Crystal record: CaHfRh10 (P6/mmm)

This crystal was built from CaHfCo10 (P6/mmm; itself made from LaZn5 by substitution) by replacing Co by Rh.

VASP relaxed the cell in PBE, with PBE PAW potentials (Ca_sv, Rh_pv, Hf_pv), a 450 eV cutoff, Gaussian smearing of 0.1 eV. A copy was also relaxed with the machine-learned potential MACE-MPA-0.

Computing times, on virtual CPUs of a shared server
Method | k-points | One run
PBE (VASP) | 8×8×4 | 1.8 min on 6 CPUs
MACE-MPA-0 | n/a | under 1 s on 1 CPU
One run is the wall time to compute the 12-atom cell from scratch, at fixed geometry with those k-points, plus any analysis of its bands, orbitals and charges, which differs between methods.

A machine-learned potential finds that this structure, once disturbed, distorts and gains at least 73 meV per atom. The density of states is a broadened average over interpolated bands, and can be 20% or more from the value at the Fermi level itself.

The crystal is hexagonal (P6/mmm). Its primitive cell in extended XYZ format, in Å:
12
Lattice="2.5758 0 4.4614 2.5758 0 -4.4614 0 8.6804 0" pbc="T T T"
Ca 0 4.34 0
Rh 1.288 2.151 -2.231
Rh 2.576 0 -1.487
Rh 2.576 0 1.487
Rh 1.288 2.151 2.231
Rh 2.576 2.151 0
Rh 1.288 6.529 -2.231
Rh 2.576 4.34 -1.487
Rh 2.576 4.34 1.487
Rh 1.288 6.529 2.231
Rh 2.576 6.529 0
Hf 0 0 0

Method | Formation energy (eV/atom) | Volume per atom (Å³) | Density of states within 0.4 eV of E_F (states/eV per atom)
PBE | −0.111 | 16.63 | 1.27
MACE-MPA-0 | −0.105 | 16.85 | n/a

It has no band gap in PBE, and the states at the Fermi level are mainly Rh d.

At 0 K, MACE-MPA-0 finds it unstable, with imaginary vibration at the zone centre (down to 72i cm⁻¹).